Relaxed structures: ScIn2AlN4

In ScIn2AlN4, one Sc atom in 4 was replaced by Mg, Zr or Cd. All runs used one cell of 32 atoms, in which the atoms and the lattice relaxed.

ScIn2AlN4 (Amm2), relaxed in r2SCAN+D3(BJ):
{"group": "Amm2", "cell": {"a": 3.386, "b": 6.854, "c": 9.478}, "sites": [["Al", "2a", 0, 0, 0.0019], ["In", "4e", 0.5, 0.2498, 0.2499], ["N", "2b", 0.5, 0, 0.3814], ["N", "2b", 0.5, 0, 0.894], ["N", "4d", 0, 0.2335, 0.1106], ["Sc", "2a", 0, 0, 0.5017]]}

ScIn2AlN4 (Amm2), relaxed in HSE06:
{"group": "Amm2", "cell": {"a": 3.394, "b": 6.857, "c": 9.488}, "sites": [["Al", "2a", 0, 0, 0.002], ["In", "4e", 0.5, 0.2493, 0.2499], ["N", "2b", 0.5, 0, 0.3814], ["N", "2b", 0.5, 0, 0.893], ["N", "4d", 0, 0.2342, 0.1112], ["Sc", "2a", 0, 0, 0.5014]]}

ScIn2AlN4 (Amm2), relaxed in HISS:
{"group": "Amm2", "cell": {"a": 3.379, "b": 6.822, "c": 9.437}, "sites": [["Al", "2a", 0, 0, 0.002], ["In", "4e", 0.5, 0.2491, 0.2499], ["N", "2b", 0.5, 0, 0.3807], ["N", "2b", 0.5, 0, 0.8919], ["N", "4d", 0, 0.2338, 0.1122], ["Sc", "2a", 0, 0, 0.5014]]}

Mg substituting for Sc in ScIn2AlN4 (Amm2), 1 in 4, spin-polarized, relaxed in r2SCAN:
{"group": "Imm2", "cell": {"a": 6.849, "b": 13.516, "c": 9.546}, "sites": [["Al", "2a", 0, 0, 0.0012], ["Al", "2b", 0, 0.5, 0.0011], ["Al", "4d", 0, 0.2495, 0.0016], ["In", "8e", 0.2471, 0.1247, 0.2522], ["In", "8e", 0.2499, 0.3759, 0.2482], ["Mg", "2a", 0, 0, 0.5005], ["N", "4c", 0.233, 0, 0.111], ["N", "4c", 0.2331, 0.5, 0.1096], ["N", "4d", 0, 0.1249, 0.8931], ["N", "4d", 0, 0.1255, 0.3831], ["N", "4d", 0, 0.3745, 0.8934], ["N", "4d", 0, 0.3752, 0.3809], ["N", "8e", 0.2327, 0.2495, 0.111], ["Sc", "2b", 0, 0.5, 0.5019], ["Sc", "4d", 0, 0.2496, 0.5023]]}

Mg substituting for Sc in ScIn2AlN4 (Amm2), 1 in 4, spin-polarized, relaxed in PBEsol:
{"group": "Imm2", "cell": {"a": 6.831, "b": 13.504, "c": 9.514}, "sites": [["Al", "2a", 0, 0, 0.9989], ["Al", "2b", 0, 0.5, 0.9992], ["Al", "4d", 0, 0.2498, 0.9987], ["In", "8e", 0.2473, 0.125, 0.7484], ["In", "8e", 0.2497, 0.3762, 0.7517], ["Mg", "2a", 0, 0, 0.4999], ["N", "4c", 0.2335, 0, 0.8887], ["N", "4c", 0.2337, 0.5, 0.89], ["N", "4d", 0, 0.125, 0.107], ["N", "4d", 0, 0.1261, 0.6172], ["N", "4d", 0, 0.3746, 0.1072], ["N", "4d", 0, 0.3754, 0.618], ["N", "8e", 0.2335, 0.2499, 0.889], ["Sc", "2b", 0, 0.5, 0.4973], ["Sc", "4d", 0, 0.2497, 0.4975]]}

Mg substituting for Sc in ScIn2AlN4 (Amm2), 1 in 4, spin-polarized, relaxed in r2SCAN+D3(BJ):
{"group": "Imm2", "cell": {"a": 6.83, "b": 13.472, "c": 9.509}, "sites": [["Al", "2a", 0, 0, 0.0011], ["Al", "2b", 0, 0.5, 0.0009], ["Al", "4d", 0, 0.2495, 0.0014], ["In", "8e", 0.2471, 0.1247, 0.2523], ["In", "8e", 0.25, 0.124, 0.7482], ["Mg", "2a", 0, 0, 0.5008], ["N", "4c", 0.2328, 0, 0.111], ["N", "4c", 0.2332, 0.5, 0.1093], ["N", "4d", 0, 0.1249, 0.893], ["N", "4d", 0, 0.1254, 0.3833], ["N", "4d", 0, 0.3745, 0.8934], ["N", "4d", 0, 0.3752, 0.3808], ["N", "8e", 0.2325, 0.2495, 0.1109], ["Sc", "2b", 0, 0.5, 0.5021], ["Sc", "4d", 0, 0.2496, 0.5025]]}

Mg substituting for Sc in ScIn2AlN4 (Amm2), 1 in 4, spin-polarized, relaxed in HISS:
{"group": "Imm2", "cell": {"a": 6.808, "b": 13.499, "c": 9.447}, "sites": [["Al", "2a", 0, 0, 0.0012], ["Al", "2b", 0, 0.5, 0.9917], ["Al", "4d", 0, 0.2507, 0.0011], ["In", "8e", 0.2445, 0.1244, 0.2507], ["In", "8e", 0.2481, 0.3732, 0.2504], ["Mg", "2a", 0, 0, 0.4976], ["N", "4c", 0.2198, 0.5, 0.1157], ["N", "4c", 0.2327, 0, 0.1116], ["N", "4d", 0, 0.1249, 0.3846], ["N", "4d", 0, 0.125, 0.8903], ["N", "4d", 0, 0.3747, 0.3817], ["N", "4d", 0, 0.375, 0.8888], ["N", "8e", 0.232, 0.2497, 0.1122], ["Sc", "2b", 0, 0.5, 0.5023], ["Sc", "4d", 0, 0.2488, 0.5032]]}

Zr substituting for Sc in ScIn2AlN4 (Amm2), 1 in 4, relaxed in r2SCAN:
{"group": "Imm2", "cell": {"a": 6.873, "b": 13.637, "c": 9.587}, "sites": [["Al", "2a", 0, 0, 0.0027], ["Al", "2b", 0, 0.5, 0], ["Al", "4d", 0, 0.2502, 0.0027], ["In", "8e", 0.2458, 0.375, 0.7474], ["In", "8e", 0.2477, 0.1265, 0.7521], ["N", "4c", 0.2347, 0, 0.11], ["N", "4c", 0.2347, 0.5, 0.1104], ["N", "4d", 0, 0.1228, 0.3804], ["N", "4d", 0, 0.1251, 0.8969], ["N", "4d", 0, 0.3745, 0.3806], ["N", "4d", 0, 0.3753, 0.8958], ["N", "8e", 0.2348, 0.2504, 0.1103], ["Sc", "2b", 0, 0.5, 0.4999], ["Sc", "4d", 0, 0.2504, 0.5011], ["Zr", "2a", 0, 0, 0.5025]]}

Zr substituting for Sc in ScIn2AlN4 (Amm2), 1 in 4, relaxed in PBEsol:
{"group": "Imm2", "cell": {"a": 6.869, "b": 13.615, "c": 9.532}, "sites": [["Al", "2a", 0, 0, 0.0024], ["Al", "2b", 0, 0.5, 0.9996], ["Al", "4d", 0, 0.2502, 0.0024], ["In", "8e", 0.2457, 0.3751, 0.7475], ["In", "8e", 0.2477, 0.1265, 0.7522], ["N", "4c", 0.2353, 0.5, 0.1106], ["N", "4c", 0.2357, 0, 0.1099], ["N", "4d", 0, 0.1228, 0.3807], ["N", "4d", 0, 0.1251, 0.8965], ["N", "4d", 0, 0.3745, 0.3811], ["N", "4d", 0, 0.3752, 0.8954], ["N", "8e", 0.2357, 0.2504, 0.1102], ["Sc", "2b", 0, 0.5, 0.5], ["Sc", "4d", 0, 0.2502, 0.5012], ["Zr", "2a", 0, 0, 0.5029]]}

Zr substituting for Sc in ScIn2AlN4 (Amm2), 1 in 4, relaxed in r2SCAN+D3(BJ):
{"group": "Imm2", "cell": {"a": 6.855, "b": 13.593, "c": 9.551}, "sites": [["Al", "2a", 0, 0, 0.9974], ["Al", "2b", 0, 0.5, 0.0001], ["Al", "4d", 0, 0.2502, 0.9974], ["In", "8e", 0.2456, 0.375, 0.2526], ["In", "8e", 0.2476, 0.1264, 0.2479], ["N", "4c", 0.2344, 0.5, 0.8895], ["N", "4c", 0.2346, 0, 0.89], ["N", "4d", 0, 0.1229, 0.6198], ["N", "4d", 0, 0.1251, 0.103], ["N", "4d", 0, 0.3745, 0.6195], ["N", "4d", 0, 0.3752, 0.1041], ["N", "8e", 0.2346, 0.2504, 0.8898], ["Sc", "2b", 0, 0.5, 0.5], ["Sc", "4d", 0, 0.2504, 0.4988], ["Zr", "2a", 0, 0, 0.4973]]}

Zr substituting for Sc in ScIn2AlN4 (Amm2), 1 in 4, relaxed in HSE06:
{"group": "Imm2", "cell": {"a": 6.861, "b": 13.627, "c": 9.551}, "sites": [["Al", "2a", 0, 0, 0.9975], ["Al", "2b", 0, 0.5, 0.0003], ["Al", "4d", 0, 0.2501, 0.9973], ["In", "8e", 0.2466, 0.3752, 0.2526], ["In", "8e", 0.2483, 0.1265, 0.2482], ["N", "4c", 0.235, 0, 0.8895], ["N", "4c", 0.2353, 0.5, 0.8891], ["N", "4d", 0, 0.1227, 0.6191], ["N", "4d", 0, 0.1251, 0.1043], ["N", "4d", 0, 0.3745, 0.6193], ["N", "4d", 0, 0.3752, 0.1053], ["N", "8e", 0.235, 0.2502, 0.889], ["Sc", "2b", 0, 0.5, 0.5004], ["Sc", "4d", 0, 0.2504, 0.4988], ["Zr", "2a", 0, 0, 0.4974]]}

Cd substituting for Sc in ScIn2AlN4 (Amm2), 1 in 4, spin-polarized, relaxed in r2SCAN:
{"group": "Imm2", "cell": {"a": 6.902, "b": 13.615, "c": 9.532}, "sites": [["Al", "2a", 0, 0, 0.0013], ["Al", "2b", 0, 0.5, 0.9958], ["Al", "4d", 0, 0.2511, 0.0013], ["Cd", "2a", 0, 0, 0.5023], ["In", "8e", 0.2477, 0.3739, 0.252], ["In", "8e", 0.249, 0.1253, 0.2479], ["N", "4c", 0.2155, 0.5, 0.1184], ["N", "4c", 0.2323, 0, 0.11], ["N", "4d", 0, 0.1253, 0.8933], ["N", "4d", 0, 0.1324, 0.3756], ["N", "4d", 0, 0.3749, 0.3849], ["N", "4d", 0, 0.3753, 0.8906], ["N", "8e", 0.2317, 0.2512, 0.1101], ["Sc", "2b", 0, 0.5, 0.5033], ["Sc", "4d", 0, 0.2497, 0.5045]]}

Cd substituting for Sc in ScIn2AlN4 (Amm2), 1 in 4, spin-polarized, relaxed in PBEsol:
{"group": "Imm2", "cell": {"a": 6.891, "b": 13.589, "c": 9.485}, "sites": [["Al", "2a", 0, 0, 0.001], ["Al", "2b", 0, 0.5, 0.9965], ["Al", "4d", 0, 0.2509, 0.001], ["Cd", "2a", 0, 0, 0.5029], ["In", "8e", 0.2479, 0.3742, 0.2518], ["In", "8e", 0.2495, 0.1253, 0.2479], ["N", "4c", 0.2184, 0.5, 0.1178], ["N", "4c", 0.2333, 0, 0.11], ["N", "4d", 0, 0.1253, 0.8931], ["N", "4d", 0, 0.1323, 0.3758], ["N", "4d", 0, 0.3749, 0.3854], ["N", "4d", 0, 0.3751, 0.8906], ["N", "8e", 0.2326, 0.2512, 0.1101], ["Sc", "2b", 0, 0.5, 0.5035], ["Sc", "4d", 0, 0.2498, 0.5049]]}

Cd substituting for Sc in ScIn2AlN4 (Amm2), 1 in 4, spin-polarized, relaxed in r2SCAN+D3(BJ):
{"group": "Imm2", "cell": {"a": 6.884, "b": 13.57, "c": 9.493}, "sites": [["Al", "2a", 0, 0, 0.0011], ["Al", "2b", 0, 0.5, 0.9956], ["Al", "4d", 0, 0.2511, 0.0011], ["Cd", "2a", 0, 0, 0.5029], ["In", "8e", 0.2478, 0.3739, 0.252], ["In", "8e", 0.2491, 0.1253, 0.2479], ["N", "4c", 0.2155, 0.5, 0.1183], ["N", "4c", 0.2322, 0, 0.1099], ["N", "4d", 0, 0.1253, 0.8933], ["N", "4d", 0, 0.1323, 0.3757], ["N", "4d", 0, 0.3749, 0.385], ["N", "4d", 0, 0.3752, 0.8905], ["N", "8e", 0.2315, 0.2512, 0.11], ["Sc", "2b", 0, 0.5, 0.5035], ["Sc", "4d", 0, 0.2497, 0.5049]]}

Cd substituting for Sc in ScIn2AlN4 (Amm2), 1 in 4, spin-polarized, relaxed in HSE06:
{"group": "Imm2", "cell": {"a": 6.884, "b": 13.605, "c": 9.518}, "sites": [["Al", "2a", 0, 0, 0.0014], ["Al", "2b", 0, 0.5, 0.9941], ["Al", "4d", 0, 0.2514, 0.0013], ["Cd", "2a", 0, 0, 0.5003], ["In", "8e", 0.247, 0.3734, 0.2526], ["In", "8e", 0.2482, 0.1253, 0.2475], ["N", "4c", 0.2124, 0.5, 0.1203], ["N", "4c", 0.2329, 0, 0.1104], ["N", "4d", 0, 0.1254, 0.8923], ["N", "4d", 0, 0.1323, 0.3757], ["N", "4d", 0, 0.3747, 0.3854], ["N", "4d", 0, 0.3754, 0.8891], ["N", "8e", 0.2322, 0.2513, 0.1107], ["Sc", "2b", 0, 0.5, 0.503], ["Sc", "4d", 0, 0.2494, 0.5044]]}

Cd substituting for Sc in ScIn2AlN4 (Amm2), 1 in 4, spin-polarized, relaxed in HISS:
{"group": "Imm2", "cell": {"a": 6.845, "b": 13.538, "c": 9.475}, "sites": [["Al", "2a", 0, 0, 0.0013], ["Al", "2b", 0, 0.5, 0.9932], ["Al", "4d", 0, 0.2515, 0.0012], ["Cd", "2a", 0, 0, 0.4998], ["In", "8e", 0.2465, 0.3732, 0.2529], ["In", "8e", 0.2476, 0.1254, 0.2474], ["N", "4c", 0.2105, 0.5, 0.1215], ["N", "4c", 0.2324, 0, 0.1113], ["N", "4d", 0, 0.1253, 0.8911], ["N", "4d", 0, 0.1317, 0.3753], ["N", "4d", 0, 0.3744, 0.385], ["N", "4d", 0, 0.3754, 0.8877], ["N", "8e", 0.2318, 0.2514, 0.1116], ["Sc", "2b", 0, 0.5, 0.503], ["Sc", "4d", 0, 0.2489, 0.5044]]}
